Relaxed structures from a DFT study of interstitial H in SrBi2Ta2O9 (Cmc21)

They can include metastable forms and reference structures, such as a clean host or a free molecule. Learned potentials proposed many of the starting structures, and made any amorphous part.

A periodic cell (Bi36HO162Sr18Ta36, charge +1), relaxed in r2SCAN:
253
Lattice="12.5713 8.3291 0 12.5713 -8.3291 0 0 0 -16.6749" pbc="T T T"
Bi 5.091 1.569 -16.437
Bi 7.542 -1.192 -16.304
Bi 17.593 -1.198 -16.309
Bi 20.086 1.564 -16.341
Bi 17.608 4.339 -16.331
Bi 7.549 4.358 -16.306
O 10.461 -2.707 -15.517
O 14.698 -2.696 -15.525
O 2.124 0.078 -15.52
O 23.04 0.082 -15.508
O 10.452 2.853 -15.522
O 14.69 2.856 -15.523
O 10.878 -5.522 -15.394
O 14.374 -5.509 -15.378
O 10.872 0.052 -15.408
O 14.271 0.055 -15.404
O 10.867 5.603 -15.406
O 14.277 5.606 -15.405
O 6.304 -2.689 -15.119
O 18.843 -2.676 -15.098
O 6.268 0.128 -15.148
O 18.869 0.096 -15.115
O 6.284 2.887 -15.144
O 18.837 2.869 -15.124
O 12.604 -7.207 -14.084
O 12.571 -1.624 -14.092
O 8.616 -0.999 -14.128
O 16.524 -1.006 -14.112
O 21.155 1.75 -14.082
O 12.572 3.93 -14.089
O 16.525 4.548 -14.103
O 8.616 4.555 -14.117
Ta 14.526 -6.956 -14.012
Sr 12.57 -4.129 -14.002
Ta 10.467 -1.369 -14.018
Ta 14.674 -1.369 -14.016
Sr 12.569 1.398 -13.995
Ta 22.982 1.408 -14.013
O 4 1.702 -14.006
Ta 10.46 4.175 -14.017
Ta 14.667 4.175 -14.015
Sr 12.556 6.906 -13.993
Bi 7.533 -4.339 -13.529
Bi 17.647 -4.257 -13.542
Bi 5.003 -1.647 -13.543
Bi 20.124 -1.528 -13.531
H 4.591 1.116 -13.509
Bi 7.549 1.225 -13.531
Bi 17.598 1.22 -13.527
O 10.457 -2.855 -12.751
O 14.677 -2.858 -12.753
O 2.141 -0.081 -12.751
O 23.039 -0.072 -12.749
O 10.454 2.697 -12.747
O 14.681 2.695 -12.747
O 10.891 -5.617 -12.638
O 14.268 -5.614 -12.622
O 10.868 -0.054 -12.626
O 14.27 -0.055 -12.622
O 10.869 5.497 -12.625
O 14.268 5.497 -12.624
O 6.212 -0.055 -12.383
O 6.295 2.706 -12.358
O 6.297 -2.877 -12.334
O 18.855 -2.843 -12.34
O 18.874 -0.081 -12.333
O 18.836 2.688 -12.333
O 8.628 -4.558 -11.355
O 8.615 1.006 -11.352
O 16.523 -4.518 -11.327
O 12.567 -3.924 -11.314
O 3.944 -1.791 -11.346
O 21.198 -1.758 -11.341
O 16.518 1.008 -11.334
O 12.566 1.631 -11.31
O 12.579 7.194 -11.322
Sr 12.557 -6.943 -11.177
Ta 10.475 -4.174 -11.242
Ta 14.675 -4.169 -11.237
Sr 12.567 -1.395 -11.213
Ta 10.467 1.378 -11.236
Ta 14.669 1.378 -11.234
Sr 12.569 4.151 -11.214
Ta 10.478 6.933 -11.235
Ta 14.671 6.924 -11.228
Bi 7.507 -1.184 -10.756
Bi 20.111 1.573 -10.75
Bi 17.595 -1.198 -10.741
Bi 5.016 1.617 -10.703
Bi 17.592 4.336 -10.732
Bi 7.558 4.361 -10.739
O 10.455 -2.701 -9.97
O 14.672 -2.692 -9.969
O 2.124 0.081 -9.968
O 23.035 0.081 -9.963
O 10.449 2.857 -9.967
O 14.682 2.861 -9.968
O 10.868 -5.498 -9.845
O 14.272 -5.495 -9.846
O 10.867 0.056 -9.848
O 14.264 0.058 -9.844
O 10.882 5.611 -9.849
O 14.262 5.61 -9.842
O 6.293 -2.673 -9.555
O 18.851 -2.664 -9.555
O 6.256 0.116 -9.552
O 18.867 0.106 -9.55
O 6.313 2.896 -9.543
O 18.845 2.877 -9.548
O 8.613 -1.002 -8.584
O 16.516 -0.999 -8.561
O 3.952 1.789 -8.557
O 21.19 1.774 -8.55
O 8.627 4.567 -8.57
O 16.517 4.552 -8.557
O 12.577 -7.178 -8.53
Ta 10.465 -6.922 -8.451
Ta 14.67 -6.921 -8.454
O 12.564 -1.626 -8.527
Ta 10.463 -1.373 -8.462
Ta 14.666 -1.37 -8.456
O 12.568 3.921 -8.528
Ta 10.475 4.181 -8.456
Ta 14.667 4.178 -8.453
Sr 12.57 -4.148 -8.435
Sr 12.564 1.397 -8.434
Sr 12.57 6.956 -8.426
Bi 7.544 -4.331 -7.967
Bi 17.605 -4.313 -7.955
Bi 5.024 -1.557 -7.967
Bi 20.117 -1.542 -7.972
Bi 7.545 1.221 -7.961
Bi 17.599 1.223 -7.967
O 10.446 -2.852 -7.186
O 14.685 -2.854 -7.189
O 2.12 -0.076 -7.188
O 23.03 -0.074 -7.184
O 10.447 2.702 -7.186
O 14.686 2.697 -7.187
O 10.876 -5.603 -7.065
O 14.271 -5.605 -7.063
O 10.858 -0.053 -7.069
O 14.266 -0.053 -7.064
O 10.873 5.502 -7.066
O 14.268 5.5 -7.065
O 6.3 -2.862 -6.774
O 18.852 -2.855 -6.772
O 6.275 -0.09 -6.775
O 18.87 -0.082 -6.772
O 6.305 2.695 -6.775
O 18.841 2.693 -6.771
O 8.622 -4.549 -5.776
O 16.524 -4.54 -5.777
O 3.95 -1.773 -5.777
O 21.195 -1.765 -5.775
O 8.618 1.007 -5.774
O 16.518 1.004 -5.773
O 12.567 1.632 -5.751
O 12.574 7.19 -5.75
Sr 12.573 -6.945 -5.65
Ta 10.471 -4.172 -5.677
Ta 14.672 -4.171 -5.677
O 12.571 -3.918 -5.748
Sr 12.565 -1.394 -5.658
Ta 10.469 1.379 -5.675
Ta 14.669 1.379 -5.677
Sr 12.57 4.158 -5.652
Ta 10.473 6.932 -5.676
Ta 14.673 6.933 -5.676
Bi 7.545 -1.217 -5.201
Bi 17.603 -1.204 -5.194
Bi 5.037 1.574 -5.195
Bi 20.113 1.572 -5.193
Bi 17.6 4.343 -5.196
Bi 7.557 4.353 -5.194
O 10.451 -2.698 -4.402
O 14.689 -2.693 -4.407
O 2.119 0.082 -4.405
O 23.03 0.08 -4.401
O 10.452 2.858 -4.405
O 14.686 2.859 -4.408
O 10.874 -5.496 -4.287
O 14.275 -5.494 -4.284
O 10.868 0.055 -4.284
O 14.265 0.058 -4.286
O 10.877 5.609 -4.288
O 14.269 5.61 -4.287
O 6.303 -2.683 -3.998
O 18.85 -2.679 -3.995
O 6.28 0.092 -4.003
O 18.87 0.098 -3.993
O 6.317 2.873 -4.005
O 18.842 2.874 -3.994
O 12.575 -7.176 -2.962
O 12.57 -1.631 -2.976
O 8.624 -1.003 -2.986
O 16.519 -0.999 -2.994
O 3.959 1.78 -2.992
O 21.191 1.78 -2.993
O 12.572 3.927 -2.969
O 8.625 4.562 -2.999
O 16.52 4.563 -2.997
Ta 10.468 -6.921 -2.902
Ta 14.683 -6.922 -2.898
Sr 12.575 -4.154 -2.874
Ta 10.476 -1.375 -2.894
Ta 14.668 -1.365 -2.903
Sr 12.569 1.404 -2.875
Ta 10.473 4.184 -2.897
Ta 14.671 4.182 -2.899
Sr 12.574 6.958 -2.877
Bi 7.569 1.207 -2.453
Bi 7.541 -4.331 -2.426
Bi 17.62 -4.309 -2.442
Bi 5.026 -1.565 -2.425
Bi 20.12 -1.552 -2.414
Bi 17.593 1.215 -2.425
O 10.479 -2.856 -1.614
O 14.673 -2.851 -1.629
O 2.117 -0.073 -1.625
O 23.032 -0.066 -1.618
O 10.459 2.703 -1.627
O 14.69 2.7 -1.629
O 10.876 -5.6 -1.509
O 14.278 -5.606 -1.5
O 10.881 -0.053 -1.508
O 14.264 -0.053 -1.507
O 10.871 5.509 -1.506
O 14.267 5.503 -1.507
O 6.302 -2.858 -1.226
O 18.848 -2.855 -1.219
O 6.262 -0.052 -1.228
O 18.873 -0.074 -1.215
O 6.33 2.696 -1.25
O 18.833 2.699 -1.222
O 16.541 -4.518 -0.266
O 8.627 -4.554 -0.215
O 12.589 -3.953 -0.152
O 3.954 -1.767 -0.227
O 21.193 -1.755 -0.212
O 8.626 1.002 -0.235
O 16.52 0.999 -0.222
O 12.573 1.635 -0.189
O 12.573 7.19 -0.184
Sr 12.568 -6.947 -0.138
Ta 10.47 -4.182 -0.115
Ta 14.697 -4.165 -0.13
Sr 12.572 -1.406 -0.096
Ta 10.472 1.377 -0.123
Ta 14.67 1.378 -0.121
Sr 12.57 4.157 -0.1
Ta 10.474 6.935 -0.118
Ta 14.678 6.928 -0.122

A periodic cell (Bi36HO162Sr18Ta36, charge -1), relaxed in r2SCAN:
253
Lattice="12.5713 8.3291 0 12.5713 -8.3291 0 0 0 -16.6749" pbc="T T T"
Bi 5.013 1.578 -16.38
Bi 7.537 -1.211 -16.322
Bi 17.604 -1.206 -16.315
Bi 20.127 1.567 -16.285
Bi 7.556 4.341 -16.344
Bi 17.596 4.341 -16.307
O 10.45 -2.701 -15.521
O 14.699 -2.686 -15.523
O 2.154 0.084 -15.489
O 23.035 0.071 -15.512
O 10.442 2.845 -15.519
O 14.685 2.854 -15.527
O 10.872 -5.497 -15.398
O 14.284 -5.479 -15.359
O 10.872 0.051 -15.403
O 14.261 0.059 -15.397
O 10.864 5.597 -15.408
O 14.271 5.607 -15.383
O 6.321 2.882 -15.172
O 6.296 -2.688 -15.115
O 18.844 -2.696 -15.122
O 6.26 0.095 -15.135
O 18.873 0.088 -15.109
O 18.843 2.867 -15.106
O 3.99 1.868 -14.413
O 12.565 -7.174 -14.056
O 12.565 -1.633 -14.086
O 8.618 -0.994 -14.114
O 16.518 -0.996 -14.109
O 21.211 1.781 -14.122
O 12.56 3.906 -14.098
O 8.618 4.547 -14.118
O 16.51 4.552 -14.099
Ta 10.507 -6.93 -14.001
Sr 12.56 -4.16 -13.994
Ta 10.465 -1.376 -14.015
Ta 14.669 -1.375 -14.014
Sr 12.565 1.393 -13.987
Ta 10.465 4.175 -14.014
Ta 14.659 4.171 -14.006
Sr 12.561 6.958 -13.991
Ta 2.231 1.399 -13.857
Bi 17.624 -4.323 -13.624
Bi 7.517 1.196 -13.561
Bi 7.547 -4.351 -13.522
Bi 5.022 -1.585 -13.532
Bi 20.115 -1.577 -13.52
Bi 17.6 1.205 -13.527
O 1.954 -0.265 -12.841
O 14.684 2.661 -12.762
O 10.438 -2.854 -12.74
O 14.686 -2.84 -12.73
O 23.018 -0.082 -12.728
O 10.45 2.696 -12.737
O 10.86 -5.598 -12.607
O 14.157 -5.535 -12.641
O 10.863 -0.056 -12.62
O 14.257 -0.061 -12.617
O 14.235 5.42 -12.577
O 10.863 5.495 -12.621
H 3.342 1.369 -12.383
O 6.239 2.662 -12.392
O 6.29 -2.877 -12.334
O 18.836 -2.883 -12.347
O 6.249 -0.092 -12.336
O 18.871 -0.098 -12.33
O 18.843 2.676 -12.328
O 3.924 -1.78 -11.357
O 16.495 -4.572 -11.314
O 8.61 -4.55 -11.323
O 12.544 -3.893 -11.269
O 21.179 -1.782 -11.336
O 8.607 1.002 -11.33
O 16.515 0.998 -11.332
O 12.561 1.625 -11.302
O 12.538 7.164 -11.257
Sr 12.544 -6.958 -11.206
Ta 10.463 -4.169 -11.225
Ta 14.658 -4.171 -11.236
Sr 12.563 -1.39 -11.206
Ta 10.454 1.372 -11.233
Ta 14.665 1.373 -11.238
Sr 12.544 4.141 -11.195
Ta 10.458 6.923 -11.226
Ta 14.644 6.908 -11.241
Bi 17.598 -1.209 -10.752
Bi 4.969 1.58 -10.841
Bi 17.594 4.329 -10.753
Bi 7.529 -1.208 -10.742
Bi 20.113 1.564 -10.743
Bi 7.534 4.337 -10.74
O 10.429 -2.692 -9.955
O 14.68 -2.697 -9.956
O 2.117 0.085 -10
O 22.994 0.074 -9.957
O 10.44 2.848 -9.957
O 14.675 2.853 -9.97
O 14.244 -5.505 -9.851
O 10.857 -5.501 -9.836
O 10.862 0.053 -9.838
O 14.262 0.052 -9.84
O 10.848 5.595 -9.835
O 14.251 5.597 -9.828
O 6.293 -2.702 -9.558
O 18.845 -2.669 -9.562
O 18.864 0.096 -9.55
O 6.258 0.044 -9.521
O 6.309 2.892 -9.549
O 18.836 2.864 -9.55
O 16.516 -1 -8.556
O 16.514 4.533 -8.566
O 8.613 4.552 -8.551
O 12.553 -7.2 -8.537
Ta 14.662 -6.929 -8.465
O 12.564 -1.631 -8.526
Ta 14.667 -1.374 -8.452
O 8.618 -1.009 -8.541
O 3.924 1.793 -8.521
O 21.184 1.774 -8.544
O 12.558 3.912 -8.522
Ta 14.668 4.173 -8.453
Ta 10.463 -6.931 -8.449
Sr 12.564 -4.153 -8.435
Ta 10.463 -1.375 -8.447
Sr 12.568 1.394 -8.427
Ta 10.461 4.172 -8.446
Sr 12.56 6.941 -8.431
Bi 17.601 -4.354 -8.002
Bi 7.535 -4.338 -7.971
Bi 20.107 -1.563 -7.968
Bi 5.041 -1.548 -7.991
Bi 7.509 1.214 -8.007
Bi 17.596 1.213 -7.965
O 10.453 -2.861 -7.182
O 14.678 -2.857 -7.184
O 2.104 -0.092 -7.202
O 23.019 -0.083 -7.179
O 10.446 2.69 -7.179
O 14.681 2.688 -7.187
O 10.873 -5.613 -7.058
O 14.245 -5.613 -7.068
O 10.874 -0.057 -7.055
O 14.264 -0.057 -7.06
O 10.867 5.492 -7.056
O 14.265 5.488 -7.058
O 6.301 -2.861 -6.782
O 18.839 -2.871 -6.78
O 6.257 -0.085 -6.773
O 18.868 -0.091 -6.772
O 6.29 2.68 -6.787
O 18.84 2.686 -6.772
O 8.623 -4.556 -5.772
O 16.51 -4.561 -5.779
O 3.944 -1.775 -5.767
O 21.193 -1.772 -5.77
O 8.62 0.998 -5.763
O 16.518 1.002 -5.774
Ta 10.473 -4.18 -5.67
Ta 14.668 -4.184 -5.678
O 12.566 -3.922 -5.747
Ta 10.462 1.373 -5.67
Ta 14.668 1.376 -5.664
O 12.569 1.632 -5.745
Ta 10.471 6.929 -5.668
Ta 14.672 6.928 -5.678
O 12.568 7.183 -5.749
Sr 12.571 -6.955 -5.649
Sr 12.576 -1.4 -5.648
Sr 12.573 4.151 -5.647
Bi 7.538 -1.201 -5.205
Bi 17.597 -1.207 -5.188
Bi 5.025 1.567 -5.213
Bi 20.112 1.573 -5.187
Bi 7.536 4.343 -5.21
Bi 17.599 4.354 -5.194
O 10.458 -2.699 -4.406
O 14.687 -2.704 -4.406
O 2.118 0.079 -4.408
O 23.026 0.079 -4.402
O 10.456 2.855 -4.402
O 14.682 2.856 -4.402
O 10.879 -5.499 -4.277
O 14.266 -5.502 -4.281
O 14.269 0.05 -4.282
O 10.881 0.053 -4.281
O 10.881 5.608 -4.279
O 14.266 5.608 -4.282
O 6.301 -2.677 -3.998
O 18.848 -2.68 -4.001
O 6.271 0.102 -4.01
O 18.868 0.097 -3.992
O 6.295 2.875 -4.026
O 18.841 2.873 -3.993
O 12.575 -7.19 -2.976
O 12.572 -1.638 -2.972
O 8.631 -1.008 -3.014
O 16.521 -1.008 -2.994
O 3.948 1.779 -2.992
O 21.203 1.775 -2.993
O 12.572 3.921 -2.963
O 16.523 4.545 -3.006
O 8.626 4.561 -2.998
Ta 10.483 -6.928 -2.886
Ta 14.673 -6.929 -2.889
Sr 12.585 -4.159 -2.86
Ta 10.475 -1.379 -2.897
Ta 14.673 -1.393 -2.882
Sr 12.578 1.399 -2.876
Ta 10.471 4.182 -2.894
Ta 14.671 4.192 -2.881
Sr 12.585 6.951 -2.856
Bi 7.54 -4.344 -2.407
Bi 17.612 -4.325 -2.436
Bi 5.033 -1.565 -2.417
Bi 20.116 -1.551 -2.418
Bi 7.56 1.216 -2.446
Bi 17.599 1.217 -2.406
O 10.459 -2.862 -1.627
O 14.678 -2.856 -1.618
O 2.119 -0.08 -1.62
O 23.035 -0.086 -1.628
O 10.452 2.697 -1.627
O 14.69 2.693 -1.628
O 10.891 -5.616 -1.494
O 14.266 -5.615 -1.492
O 10.88 -0.06 -1.506
O 14.264 -0.056 -1.505
O 10.88 5.498 -1.501
O 14.282 5.498 -1.493
O 6.319 -0.123 -1.267
O 6.354 2.728 -1.273
O 6.293 -2.879 -1.215
O 18.841 -2.849 -1.22
O 18.869 -0.09 -1.217
O 18.843 2.681 -1.212
O 8.626 -4.56 -0.223
O 16.53 -4.558 -0.239
O 12.573 -3.923 -0.179
O 3.959 -1.774 -0.21
O 21.196 -1.752 -0.227
O 8.624 0.997 -0.231
O 16.517 0.995 -0.217
O 12.569 1.636 -0.193
O 12.581 7.189 -0.173
Ta 10.475 -4.183 -0.116
Ta 14.673 -4.21 -0.075
Ta 2.115 -1.365 -0.071
Sr 12.579 -1.406 -0.093
Ta 10.47 1.373 -0.12
Ta 14.668 1.376 -0.118
Sr 12.581 4.163 -0.091
Ta 10.475 6.933 -0.115
Sr 12.614 -6.946 -0.026

A periodic cell (Bi36HO162Sr18Ta36, atomic moments summing to 0.7 μB), relaxed in r2SCAN:
253
Lattice="12.5713 8.3291 0 12.5713 -8.3291 0 0 0 -16.6749" pbc="T T T"
Bi 7.537 -1.208 -16.305
Bi 17.599 -1.207 -16.307
Bi 5.024 1.568 -16.309
Bi 20.106 1.57 -16.309
Bi 7.543 4.339 -16.312
Bi 17.598 4.349 -16.301
O 10.453 -2.697 -15.522
O 14.684 -2.699 -15.523
O 2.098 0.087 -15.545
O 23.022 0.077 -15.522
O 10.452 2.851 -15.521
O 14.687 2.856 -15.525
O 10.867 -5.499 -15.404
O 14.241 -5.497 -15.406
O 10.875 0.052 -15.4
O 14.269 0.053 -15.399
O 10.868 5.601 -15.406
O 14.267 5.609 -15.399
O 6.299 -2.682 -15.106
O 18.836 -2.69 -15.107
O 6.272 0.098 -15.105
O 18.871 0.092 -15.11
O 6.302 2.873 -15.113
O 18.838 2.872 -15.11
O 3.925 1.786 -14.216
O 12.57 -7.181 -14.101
O 12.571 -1.635 -14.082
O 8.622 -0.999 -14.107
O 16.519 -1.002 -14.113
O 21.189 1.774 -14.112
O 12.567 3.917 -14.09
O 8.621 4.55 -14.114
O 16.515 4.559 -14.107
Ta 10.464 -6.925 -14.016
Ta 14.647 -6.928 -14.023
Sr 12.564 -4.152 -13.989
Ta 10.47 -1.374 -14.011
Ta 14.672 -1.377 -14.011
Sr 12.572 1.397 -13.989
Ta 10.467 4.177 -14.013
Ta 14.668 4.178 -14.012
Sr 12.557 6.948 -13.996
Bi 7.538 -4.335 -13.526
Bi 17.615 -4.323 -13.54
Bi 5.03 -1.555 -13.518
Bi 20.113 -1.56 -13.53
Bi 7.545 1.208 -13.524
Bi 17.601 1.215 -13.526
O 2.045 -0.132 -12.795
O 14.686 2.686 -12.752
O 10.454 -2.856 -12.743
O 14.695 -2.865 -12.745
O 23.031 -0.076 -12.743
O 10.453 2.696 -12.741
O 10.874 -5.608 -12.624
O 14.265 -5.61 -12.628
O 10.872 -0.055 -12.619
O 14.268 -0.061 -12.618
O 10.869 5.498 -12.622
O 14.251 5.478 -12.613
O 6.3 -2.865 -12.329
O 18.843 -2.862 -12.334
O 6.276 -0.088 -12.314
O 18.873 -0.088 -12.331
O 6.3 2.689 -12.338
O 18.839 2.689 -12.33
H 3.658 1.124 -12.151
O 16.526 -4.565 -11.304
O 8.624 -4.548 -11.335
O 12.572 -3.923 -11.307
O 3.936 -1.77 -11.347
O 21.19 -1.762 -11.335
O 8.621 1.001 -11.325
O 16.52 1.005 -11.335
O 12.57 1.631 -11.305
O 12.56 7.179 -11.3
Sr 12.564 -6.951 -11.208
Ta 10.474 -4.176 -11.234
Ta 14.683 -4.18 -11.233
Sr 12.571 -1.4 -11.21
Ta 10.469 1.376 -11.231
Ta 14.671 1.376 -11.235
Sr 12.562 4.15 -11.21
Ta 10.47 6.932 -11.234
Ta 14.657 6.92 -11.234
Bi 7.551 -1.22 -10.741
Bi 17.605 -1.206 -10.745
Bi 5.092 1.592 -10.729
Bi 20.113 1.57 -10.748
Bi 17.6 4.34 -10.747
Bi 7.569 4.37 -10.741
O 10.457 -2.698 -9.963
O 14.686 -2.699 -9.966
O 2.111 0.083 -9.985
O 23.023 0.078 -9.961
O 10.45 2.855 -9.96
O 14.684 2.856 -9.967
O 10.873 -5.5 -9.843
O 14.261 -5.501 -9.845
O 10.874 0.053 -9.841
O 14.268 0.054 -9.842
O 10.87 5.605 -9.845
O 14.262 5.604 -9.843
O 6.3 -2.688 -9.553
O 18.856 -2.661 -9.553
O 18.84 2.872 -9.552
O 6.291 0.064 -9.518
O 18.87 0.104 -9.549
O 6.374 2.917 -9.495
O 16.521 -1.003 -8.555
O 3.953 1.776 -8.563
O 21.194 1.775 -8.553
O 8.631 4.576 -8.553
O 16.517 4.551 -8.56
O 12.572 -7.187 -8.528
Ta 10.471 -6.926 -8.454
Ta 14.675 -6.929 -8.462
O 12.574 -1.635 -8.526
Ta 10.475 -1.375 -8.451
Ta 14.673 -1.375 -8.455
O 8.627 -1.012 -8.545
O 12.569 3.919 -8.527
Ta 10.475 4.181 -8.451
Ta 14.671 4.177 -8.454
Sr 12.572 -4.156 -8.432
Sr 12.572 1.397 -8.433
Sr 12.571 6.952 -8.432
Bi 7.539 -4.335 -7.97
Bi 17.618 -4.328 -7.962
Bi 5.038 -1.557 -7.97
Bi 20.117 -1.548 -7.964
Bi 17.598 1.217 -7.97
Bi 7.554 1.215 -7.947
O 10.461 -2.858 -7.184
O 14.688 -2.859 -7.188
O 2.12 -0.088 -7.198
O 23.025 -0.081 -7.185
O 10.449 2.697 -7.184
O 14.688 2.694 -7.188
O 10.876 -5.609 -7.063
O 14.274 -5.612 -7.067
O 10.878 -0.055 -7.061
O 14.269 -0.057 -7.062
O 10.881 5.498 -7.061
O 14.267 5.495 -7.063
O 6.303 -2.865 -6.772
O 18.851 -2.862 -6.773
O 6.269 -0.088 -6.76
O 18.868 -0.086 -6.77
O 6.305 2.684 -6.757
O 18.84 2.689 -6.774
O 8.624 -4.55 -5.777
O 16.522 -4.549 -5.771
O 3.949 -1.774 -5.774
O 21.197 -1.772 -5.774
O 8.626 1 -5.765
O 16.52 1.002 -5.773
Sr 12.573 -6.95 -5.654
Ta 10.472 -4.177 -5.675
Ta 14.675 -4.178 -5.677
O 12.573 -3.925 -5.748
Sr 12.574 -1.401 -5.652
Ta 10.475 1.376 -5.673
Ta 14.672 1.376 -5.675
O 12.572 1.634 -5.749
Sr 12.574 4.156 -5.651
Ta 10.473 6.93 -5.674
Ta 14.673 6.93 -5.678
O 12.573 7.187 -5.749
Bi 7.542 -1.211 -5.186
Bi 17.601 -1.21 -5.188
Bi 5.031 1.566 -5.188
Bi 20.109 1.571 -5.189
Bi 7.543 4.341 -5.187
Bi 17.6 4.346 -5.191
O 10.458 -2.699 -4.406
O 14.688 -2.698 -4.407
O 2.118 0.085 -4.415
O 23.026 0.077 -4.404
O 10.457 2.854 -4.404
O 14.687 2.855 -4.407
O 10.875 -5.501 -4.286
O 14.269 -5.5 -4.286
O 10.881 0.054 -4.283
O 14.267 0.053 -4.284
O 10.876 5.605 -4.285
O 14.27 5.608 -4.285
O 6.299 -2.682 -3.991
O 18.842 -2.683 -3.992
O 6.272 0.095 -3.99
O 18.871 0.094 -3.992
O 6.302 2.87 -3.991
O 18.838 2.872 -3.994
O 12.57 -7.187 -2.969
O 12.572 -1.635 -2.968
O 8.625 -1.002 -2.999
O 16.519 -1.004 -2.996
O 3.948 1.773 -2.991
O 21.193 1.776 -2.999
O 12.571 3.92 -2.97
O 8.623 4.552 -2.997
O 16.52 4.55 -2.997
Ta 10.469 -6.926 -2.897
Ta 14.671 -6.928 -2.897
Sr 12.571 -4.156 -2.875
Ta 10.472 -1.374 -2.896
Ta 14.671 -1.376 -2.896
Sr 12.574 1.399 -2.872
Ta 10.471 4.179 -2.895
Ta 14.672 4.179 -2.896
Sr 12.572 6.951 -2.876
Bi 7.536 -4.336 -2.41
Bi 17.604 -4.34 -2.412
Bi 5.031 -1.559 -2.409
Bi 20.11 -1.56 -2.409
Bi 7.542 1.216 -2.412
Bi 17.599 1.214 -2.411
O 10.451 -2.855 -1.628
O 14.686 -2.859 -1.629
O 2.113 -0.09 -1.64
O 23.024 -0.078 -1.627
O 10.456 2.696 -1.627
O 14.688 2.693 -1.629
O 10.87 -5.605 -1.508
O 14.265 -5.612 -1.505
O 10.876 -0.056 -1.505
O 14.268 -0.057 -1.504
O 10.872 5.498 -1.507
O 14.266 5.493 -1.505
O 6.298 -2.867 -1.211
O 18.837 -2.862 -1.212
O 6.28 -0.096 -1.219
O 18.87 -0.088 -1.215
O 6.312 2.696 -1.218
O 18.837 2.686 -1.216
O 8.619 -4.55 -0.22
O 16.513 -4.559 -0.218
O 12.566 -3.917 -0.196
O 3.946 -1.771 -0.215
O 21.19 -1.773 -0.22
O 8.623 1 -0.217
O 16.519 1 -0.217
O 12.571 1.631 -0.189
O 12.567 7.18 -0.195
Sr 12.561 -6.953 -0.102
Ta 10.468 -4.174 -0.119
Ta 14.666 -4.179 -0.118
Sr 12.572 -1.398 -0.093
Ta 10.47 1.376 -0.117
Ta 14.671 1.376 -0.116
Sr 12.569 4.154 -0.094
Ta 10.468 6.928 -0.118
Ta 14.668 6.928 -0.12

A periodic cell (Bi16HO72Sr8Ta16, charge +1), relaxed in r2SCAN:
113
Lattice="0 0 -11.1166 0 11.1055 -5.5583 12.5713 -2.7764 0" pbc="T T T"
H 5.184 9.184 -15.959
O 10.474 8.427 -15.524
O 1.739 8.392 -15.383
O 5.896 8.684 -15.426
O 12.546 3.931 -14.075
O 8.628 4.608 -14.081
Ta 10.502 4.187 -13.994
Ta 2.139 6.969 -13.989
O 3.968 7.291 -14.028
Sr 0.01 9.731 -13.988
Bi 5.022 3.964 -13.488
Bi 7.64 6.693 -13.436
Bi 4.936 9.558 -13.367
O 10.444 8.235 -12.752
O 10.427 2.688 -12.743
O 2.086 5.465 -12.738
O 1.691 2.726 -12.603
O 10.888 5.501 -12.6
O 1.695 8.284 -12.604
O 6.304 8.24 -12.377
O 6.302 2.651 -12.316
O 6.314 5.429 -12.317
O 8.632 6.553 -11.36
O 8.634 0.962 -11.297
O 12.556 1.633 -11.292
O 3.955 3.795 -11.336
O 3.944 9.328 -11.294
O 0.001 9.99 -11.301
Sr 0.002 1.384 -11.191
Ta 10.501 1.389 -11.216
Ta 2.104 4.16 -11.224
Sr 0.011 6.934 -11.197
Ta 10.5 6.943 -11.217
Ta 2.078 9.722 -11.209
Bi 7.653 -1.07 -10.756
Bi 5.037 1.547 -10.746
Bi 7.559 4.302 -10.71
Bi 5.042 7.096 -10.746
O 2.109 0.094 -9.953
O 10.458 2.87 -9.962
O 2.101 5.638 -9.961
O 10.452 8.421 -9.965
O 10.88 0.059 -9.825
O 1.703 2.838 -9.829
O 10.873 5.619 -9.829
O 1.679 8.399 -9.829
O 6.333 0.165 -9.568
O 6.322 8.425 -9.583
O 6.291 2.88 -9.54
O 6.289 5.647 -9.544
O 8.62 -1.007 -8.564
O 3.946 7.321 -8.592
O 0.006 1.154 -8.49
O 3.958 1.784 -8.534
O 8.623 4.532 -8.541
O 0.003 6.707 -8.509
Ta 10.478 -1.367 -8.436
Ta 2.104 1.414 -8.436
Sr 0.004 4.179 -8.405
Ta 10.477 4.185 -8.433
Ta 2.095 6.96 -8.448
Sr 0.002 9.74 -8.397
Bi 7.544 1.232 -7.951
Bi 5.012 3.958 -7.978
Bi 7.554 6.768 -7.999
Bi 5.024 9.526 -7.988
O 2.146 -0.089 -7.186
O 10.456 2.688 -7.187
O 2.126 5.478 -7.183
O 10.472 8.246 -7.189
O 10.858 -0.056 -7.041
O 1.72 2.729 -7.041
O 10.877 5.499 -7.046
O 1.737 8.277 -7.044
O 6.213 8.111 -6.852
O 6.295 2.687 -6.766
O 6.286 5.435 -6.767
O 6.259 -0.071 -6.747
O 8.626 6.565 -5.767
O 3.976 9.442 -5.784
O 8.618 1.017 -5.736
Ta 10.465 1.391 -5.657
O 3.967 3.845 -5.748
Ta 2.102 4.17 -5.656
O 0.003 4.42 -5.73
Ta 10.464 6.939 -5.662
Ta 2.101 9.725 -5.664
O 0.019 9.956 -5.731
Sr 0.004 1.414 -5.631
Sr 0.012 6.951 -5.627
Bi 5.025 6.854 -5.355
Bi 7.565 -1.185 -5.19
Bi 5.045 1.597 -5.172
Bi 7.597 4.353 -5.181
O 2.128 0.099 -4.401
O 10.429 2.88 -4.403
O 2.114 5.652 -4.396
O 10.875 0.07 -4.269
O 1.716 2.845 -4.27
O 10.871 5.622 -4.274
O 6.282 0.116 -3.993
O 6.326 2.9 -3.976
O 6.321 5.725 -4.043
O 8.626 -1 -2.991
O 0.003 1.16 -2.973
O 3.956 1.801 -2.952
Ta 10.48 -1.361 -2.882
Ta 2.103 1.414 -2.877
Sr 0.009 4.186 -2.861
Bi 7.551 1.204 -2.436
O 2.095 -0.075 -1.629
O 10.875 -0.057 -1.488
O 6.311 -0.135 -1.227
